Relaxed structures: Ti4SnPN2

In Ti4SnPN2, every Ti atom was replaced by Zr, Mo or Hf. Each began in the structure of Ti4SnPN2, and the atoms and the lattice relaxed within its symmetry.

Ti4SnPN2 (P-6m2), relaxed in AM05 (VASP):
{"group": "P-6m2", "cell": {"a": 3.101, "c": 12.423}, "sites": [["N", "2h", "1/3", "2/3", 0.2708], ["P", "1b", 0, 0, 0.5], ["Sn", "1e", "2/3", "1/3", 0], ["Ti", "2g", 0, 0, 0.1851], ["Ti", "2i", "2/3", "1/3", 0.3625]]}

Ti4SnPN2 (P-6m2), relaxed in r2SCAN+SOC (our DFT code):
{"group": "P-6m2", "cell": {"a": 3.137, "c": 12.436}, "sites": [["N", "2h", "1/3", "2/3", 0.271], ["P", "1b", 0, 0, 0.5], ["Sn", "1e", "2/3", "1/3", 0], ["Ti", "2g", 0, 0, 0.1851], ["Ti", "2i", "2/3", "1/3", 0.3631]]}

Ti4SnPN2 (P-6m2), relaxed in HISS (our DFT code):
{"group": "P-6m2", "cell": {"a": 3.108, "c": 12.312}, "sites": [["N", "2h", "1/3", "2/3", 0.2714], ["P", "1b", 0, 0, 0.5], ["Sn", "1e", "2/3", "1/3", 0], ["Ti", "2g", 0, 0, 0.1855], ["Ti", "2i", "2/3", "1/3", 0.3631]]}

Zr4SnPN2 (P-6m2), relaxed in AM05 (VASP):
{"group": "P-6m2", "cell": {"a": 3.33, "c": 13.196}, "sites": [["N", "2h", "1/3", "2/3", 0.27], ["P", "1b", 0, 0, 0.5], ["Sn", "1e", "2/3", "1/3", 0], ["Zr", "2g", 0, 0, 0.1795], ["Zr", "2i", "2/3", "1/3", 0.3646]]}

Zr4SnPN2 (P-6m2), relaxed in vdW-DF3-opt1 (Quantum ESPRESSO):
{"group": "P-6m2", "cell": {"a": 3.354, "c": 13.189}, "sites": [["N", "2h", "1/3", "2/3", 0.2692], ["P", "1b", 0, 0, 0.5], ["Sn", "1e", "2/3", "1/3", 0], ["Zr", "2g", 0, 0, 0.1783], ["Zr", "2i", "2/3", "1/3", 0.3641]]}

Zr4SnPN2 (P-6m2), relaxed in r2SCAN+SOC (our DFT code):
{"group": "P-6m2", "cell": {"a": 3.375, "c": 13.217}, "sites": [["N", "2h", "1/3", "2/3", 0.2706], ["P", "1b", 0, 0, 0.5], ["Sn", "1e", "2/3", "1/3", 0], ["Zr", "2g", 0, 0, 0.1793], ["Zr", "2i", "2/3", "1/3", 0.3649]]}

Zr4SnPN2 (P-6m2), relaxed in HSE06 (our DFT code):
{"group": "P-6m2", "cell": {"a": 3.351, "c": 13.222}, "sites": [["N", "2h", "1/3", "2/3", 0.2711], ["P", "1b", 0, 0, 0.5], ["Sn", "1e", "2/3", "1/3", 0], ["Zr", "2g", 0, 0, 0.1808], ["Zr", "2i", "2/3", "1/3", 0.365]]}

Zr4SnPN2 (P-6m2), relaxed in HISS (our DFT code):
{"group": "P-6m2", "cell": {"a": 3.348, "c": 13.183}, "sites": [["N", "2h", "1/3", "2/3", 0.2715], ["P", "1b", 0, 0, 0.5], ["Sn", "1e", "2/3", "1/3", 0], ["Zr", "2g", 0, 0, 0.1806], ["Zr", "2i", "2/3", "1/3", 0.3652]]}

Mo4SnPN2 (P-6m2), unstable to distortion according to a learned potential, relaxed in PBEsol (our DFT code):
{"group": "P-6m2", "cell": {"a": 3.275, "c": 11.769}, "sites": [["Mo", "2g", 0, 0, 0.1968], ["Mo", "2i", "2/3", "1/3", 0.367], ["N", "2h", "1/3", "2/3", 0.2465], ["P", "1b", 0, 0, 0.5], ["Sn", "1e", "2/3", "1/3", 0]]}

Mo4SnPN2 (P-6m2), unstable to distortion according to a learned potential, relaxed in AM05 (VASP):
{"group": "P-6m2", "cell": {"a": 3.266, "c": 11.77}, "sites": [["Mo", "2g", 0, 0, 0.1972], ["Mo", "2i", "2/3", "1/3", 0.3673], ["N", "2h", "1/3", "2/3", 0.2467], ["P", "1b", 0, 0, 0.5], ["Sn", "1e", "2/3", "1/3", 0]]}

Mo4SnPN2 (P-6m2), unstable to distortion according to a learned potential, relaxed in vdW-DF3-opt1 (Quantum ESPRESSO):
{"group": "P-6m2", "cell": {"a": 3.295, "c": 11.772}, "sites": [["Mo", "2g", 0, 0, 0.1958], ["Mo", "2i", "2/3", "1/3", 0.3665], ["N", "2h", "1/3", "2/3", 0.2455], ["P", "1b", 0, 0, 0.5], ["Sn", "1e", "2/3", "1/3", 0]]}

Mo4SnPN2 (P-6m2), unstable to distortion according to a learned potential, relaxed in r2SCAN+SOC (our DFT code):
{"group": "P-6m2", "cell": {"a": 3.304, "c": 11.837}, "sites": [["Mo", "2g", 0, 0, 0.1982], ["Mo", "2i", "2/3", "1/3", 0.3692], ["N", "2h", "1/3", "2/3", 0.2438], ["P", "1b", 0, 0, 0.5], ["Sn", "1e", "2/3", "1/3", 0]]}

Mo4SnPN2 (P-6m2), unstable to distortion according to a learned potential, relaxed in HSE06 (our DFT code):
{"group": "P-6m2", "cell": {"a": 3.279, "c": 11.785}, "sites": [["Mo", "2g", 0, 0, 0.1989], ["Mo", "2i", "2/3", "1/3", 0.369], ["N", "2h", "1/3", "2/3", 0.2436], ["P", "1b", 0, 0, 0.5], ["Sn", "1e", "2/3", "1/3", 0]]}

Mo4SnPN2 (P-6m2), unstable to distortion according to a learned potential, relaxed in HISS (our DFT code):
{"group": "P-6m2", "cell": {"a": 3.268, "c": 11.726}, "sites": [["Mo", "2g", 0, 0, 0.199], ["Mo", "2i", "2/3", "1/3", 0.3686], ["N", "2h", "1/3", "2/3", 0.2441], ["P", "1b", 0, 0, 0.5], ["Sn", "1e", "2/3", "1/3", 0]]}

Hf4SnPN2 (P-6m2), relaxed in PBEsol (our DFT code):
{"group": "P-6m2", "cell": {"a": 3.294, "c": 13.041}, "sites": [["Hf", "2g", 0, 0, 0.1789], ["Hf", "2i", "2/3", "1/3", 0.365], ["N", "2h", "1/3", "2/3", 0.2701], ["P", "1b", 0, 0, 0.5], ["Sn", "1e", "2/3", "1/3", 0]]}

Hf4SnPN2 (P-6m2), relaxed in AM05 (VASP):
{"group": "P-6m2", "cell": {"a": 3.282, "c": 13.045}, "sites": [["Hf", "2g", 0, 0, 0.1795], ["Hf", "2i", "2/3", "1/3", 0.3649], ["N", "2h", "1/3", "2/3", 0.2705], ["P", "1b", 0, 0, 0.5], ["Sn", "1e", "2/3", "1/3", 0]]}

Hf4SnPN2 (P-6m2), relaxed in vdW-DF3-opt1 (Quantum ESPRESSO):
{"group": "P-6m2", "cell": {"a": 3.308, "c": 13.044}, "sites": [["Hf", "2g", 0, 0, 0.1784], ["Hf", "2i", "2/3", "1/3", 0.3646], ["N", "2h", "1/3", "2/3", 0.2697], ["P", "1b", 0, 0, 0.5], ["Sn", "1e", "2/3", "1/3", 0]]}

Hf4SnPN2 (P-6m2), relaxed in r2SCAN+SOC (our DFT code):
{"group": "P-6m2", "cell": {"a": 3.322, "c": 13.062}, "sites": [["Hf", "2g", 0, 0, 0.1791], ["Hf", "2i", "2/3", "1/3", 0.3654], ["N", "2h", "1/3", "2/3", 0.271], ["P", "1b", 0, 0, 0.5], ["Sn", "1e", "2/3", "1/3", 0]]}

Hf4SnPN2 (P-6m2), relaxed in HSE06 (our DFT code):
{"group": "P-6m2", "cell": {"a": 3.317, "c": 13.119}, "sites": [["Hf", "2g", 0, 0, 0.1804], ["Hf", "2i", "2/3", "1/3", 0.3656], ["N", "2h", "1/3", "2/3", 0.2717], ["P", "1b", 0, 0, 0.5], ["Sn", "1e", "2/3", "1/3", 0]]}

Hf4SnPN2 (P-6m2), relaxed in HISS (our DFT code):
{"group": "P-6m2", "cell": {"a": 3.31, "c": 13.071}, "sites": [["Hf", "2g", 0, 0, 0.1803], ["Hf", "2i", "2/3", "1/3", 0.3657], ["N", "2h", "1/3", "2/3", 0.2721], ["P", "1b", 0, 0, 0.5], ["Sn", "1e", "2/3", "1/3", 0]]}

Mo4SnPN2 (P-6m2), held on the lattice of Ti4SnPN2, relaxed in r2SCAN (our DFT code):
{"group": "P-6m2", "cell": {"a": 3.136, "c": 12.444}, "sites": [["Mo", "2g", 0, 0, 0.1885], ["Mo", "2i", "2/3", "1/3", 0.3623], ["N", "2h", "1/3", "2/3", 0.2596], ["P", "1b", 0, 0, 0.5], ["Sn", "1e", "2/3", "1/3", 0]]}

Mo4SnPN2 (P-6m2), held on the lattice of Ti4SnPN2, relaxed in PBEsol (our DFT code):
{"group": "P-6m2", "cell": {"a": 3.104, "c": 12.404}, "sites": [["Mo", "2g", 0, 0, 0.1858], ["Mo", "2i", "2/3", "1/3", 0.3611], ["N", "2h", "1/3", "2/3", 0.2616], ["P", "1b", 0, 0, 0.5], ["Sn", "1e", "2/3", "1/3", 0]]}

Mo4SnPN2 (P-6m2), held on the lattice of Ti4SnPN2, relaxed in AM05 (VASP):
{"group": "P-6m2", "cell": {"a": 3.101, "c": 12.422}, "sites": [["Mo", "2g", 0, 0, 0.1867], ["Mo", "2i", "2/3", "1/3", 0.361], ["N", "2h", "1/3", "2/3", 0.2619], ["P", "1b", 0, 0, 0.5], ["Sn", "1e", "2/3", "1/3", 0]]}

Mo4SnPN2 (P-6m2), held on the lattice of Ti4SnPN2, relaxed in vdW-DF3-opt1 (Quantum ESPRESSO):
{"group": "P-6m2", "cell": {"a": 3.117, "c": 12.393}, "sites": [["Mo", "2g", 0, 0, 0.1846], ["Mo", "2i", "2/3", "1/3", 0.3601], ["N", "2h", "1/3", "2/3", 0.261], ["P", "1b", 0, 0, 0.5], ["Sn", "1e", "2/3", "1/3", 0]]}

Mo4SnPN2 (P-6m2), held on the lattice of Ti4SnPN2, relaxed in r2SCAN+SOC (our DFT code):
{"group": "P-6m2", "cell": {"a": 3.137, "c": 12.437}, "sites": [["Mo", "2g", 0, 0, 0.1888], ["Mo", "2i", "2/3", "1/3", 0.3625], ["N", "2h", "1/3", "2/3", 0.2591], ["P", "1b", 0, 0, 0.5], ["Sn", "1e", "2/3", "1/3", 0]]}

Mo4SnPN2 (P-6m2), held on the lattice of Ti4SnPN2, relaxed in HSE06 (our DFT code):
{"group": "P-6m2", "cell": {"a": 3.118, "c": 12.374}, "sites": [["Mo", "2g", 0, 0, 0.1968], ["Mo", "2i", "2/3", "1/3", 0.3633], ["N", "2h", "1/3", "2/3", 0.2536], ["P", "1b", 0, 0, 0.5], ["Sn", "1e", "2/3", "1/3", 0]]}

Mo4SnPN2 (P-6m2), held on the lattice of Ti4SnPN2, relaxed in HISS (our DFT code):
{"group": "P-6m2", "cell": {"a": 3.108, "c": 12.312}, "sites": [["Mo", "2g", 0, 0, 0.1979], ["Mo", "2i", "2/3", "1/3", 0.3638], ["N", "2h", "1/3", "2/3", 0.2525], ["P", "1b", 0, 0, 0.5], ["Sn", "1e", "2/3", "1/3", 0]]}
